Relaxed structures: Ta3Al5

In Ta3Al5, every Ta atom was replaced by Ti, Nb or Mo. Each began in the structure of Ta3Al5, and the atoms and the lattice relaxed within its symmetry.

Ta3Al5 (Cmmm), relaxed in GAM (VASP):
{"group": "Cmmm", "cell": {"a": 8.16, "b": 8.347, "c": 3.766}, "sites": [["Al", "2b", 0, 0.5, 0], ["Al", "4e", 0.25, 0.25, 0], ["Al", "4j", 0, 0.2459, 0.5], ["Ta", "2a", 0, 0, 0], ["Ta", "4h", 0.2385, 0.5, 0.5]]}

Ta3Al5 (Cmmm), relaxed in MS2 (VASP):
{"group": "Cmmm", "cell": {"a": 8.109, "b": 8.421, "c": 3.76}, "sites": [["Al", "2b", 0, 0.5, 0], ["Al", "4e", 0.25, 0.25, 0], ["Al", "4j", 0, 0.2451, 0.5], ["Ta", "2a", 0, 0, 0], ["Ta", "4h", 0.2401, 0.5, 0.5]]}

Ti3Al5 (Cmmm), relaxed in r2SCAN (our DFT code):
{"group": "Cmmm", "cell": {"a": 7.923, "b": 8.221, "c": 3.894}, "sites": [["Al", "2b", 0, 0.5, 0], ["Al", "4e", 0.25, 0.25, 0], ["Al", "4j", 0, 0.2418, 0.5], ["Ti", "2a", 0, 0, 0], ["Ti", "4h", 0.2425, 0.5, 0.5]]}

Ti3Al5 (Cmmm), relaxed in PBEsol (our DFT code):
{"group": "Cmmm", "cell": {"a": 7.909, "b": 8.181, "c": 3.875}, "sites": [["Al", "2b", 0, 0.5, 0], ["Al", "4e", 0.25, 0.25, 0], ["Al", "4j", 0, 0.2414, 0.5], ["Ti", "2a", 0, 0, 0], ["Ti", "4h", 0.2429, 0.5, 0.5]]}

Ti3Al5 (Cmmm), relaxed in GAM (VASP):
{"group": "Cmmm", "cell": {"a": 7.899, "b": 8.138, "c": 3.87}, "sites": [["Al", "2b", 0, 0.5, 0], ["Al", "4e", 0.25, 0.25, 0], ["Al", "4j", 0, 0.2433, 0.5], ["Ti", "2a", 0, 0, 0], ["Ti", "4h", 0.2415, 0.5, 0.5]]}

Ti3Al5 (Cmmm), relaxed in MS2 (VASP):
{"group": "Cmmm", "cell": {"a": 7.904, "b": 8.224, "c": 3.895}, "sites": [["Al", "2b", 0, 0.5, 0], ["Al", "4e", 0.25, 0.25, 0], ["Al", "4j", 0, 0.2407, 0.5], ["Ti", "2a", 0, 0, 0], ["Ti", "4h", 0.2425, 0.5, 0.5]]}

Nb3Al5 (Cmmm), relaxed in GAM (VASP):
{"group": "Cmmm", "cell": {"a": 8.153, "b": 8.387, "c": 3.764}, "sites": [["Al", "2b", 0, 0.5, 0], ["Al", "4e", 0.25, 0.25, 0], ["Al", "4j", 0, 0.2446, 0.5], ["Nb", "2a", 0, 0, 0], ["Nb", "4h", 0.2355, 0.5, 0.5]]}

Nb3Al5 (Cmmm), relaxed in MS2 (VASP):
{"group": "Cmmm", "cell": {"a": 8.124, "b": 8.483, "c": 3.766}, "sites": [["Al", "2b", 0, 0.5, 0], ["Al", "4e", 0.25, 0.25, 0], ["Al", "4j", 0, 0.243, 0.5], ["Nb", "2a", 0, 0, 0], ["Nb", "4h", 0.2357, 0.5, 0.5]]}

Mo3Al5 (Cmmm), relaxed in GAM (VASP):
{"group": "Cmmm", "cell": {"a": 8.132, "b": 8.354, "c": 3.513}, "sites": [["Al", "2b", 0, 0.5, 0], ["Al", "4e", 0.25, 0.25, 0], ["Al", "4j", 0, 0.2427, 0.5], ["Mo", "2a", 0, 0, 0], ["Mo", "4h", 0.2299, 0.5, 0.5]]}

Mo3Al5 (Cmmm), relaxed in MS2 (VASP):
{"group": "Cmmm", "cell": {"a": 8.09, "b": 8.372, "c": 3.541}, "sites": [["Al", "2b", 0, 0.5, 0], ["Al", "4e", 0.25, 0.25, 0], ["Al", "4j", 0, 0.2395, 0.5], ["Mo", "2a", 0, 0, 0], ["Mo", "4h", 0.2285, 0.5, 0.5]]}

Mo3Al5 (Cmmm), held on the lattice of Ta3Al5, relaxed in GAM (VASP):
{"group": "Cmmm", "cell": {"a": 8.16, "b": 8.348, "c": 3.765}, "sites": [["Al", "2b", 0, 0.5, 0], ["Al", "4e", 0.25, 0.25, 0], ["Al", "4j", 0, 0.24, 0.5], ["Mo", "2a", 0, 0, 0], ["Mo", "4h", 0.2284, 0.5, 0.5]]}

Mo3Al5 (Cmmm), held on the lattice of Ta3Al5, relaxed in MS2 (VASP):
{"group": "Cmmm", "cell": {"a": 8.109, "b": 8.421, "c": 3.76}, "sites": [["Al", "2b", 0, 0.5, 0], ["Al", "4e", 0.25, 0.25, 0], ["Al", "4j", 0, 0.2376, 0.5], ["Mo", "2a", 0, 0, 0], ["Mo", "4h", 0.2273, 0.5, 0.5]]}
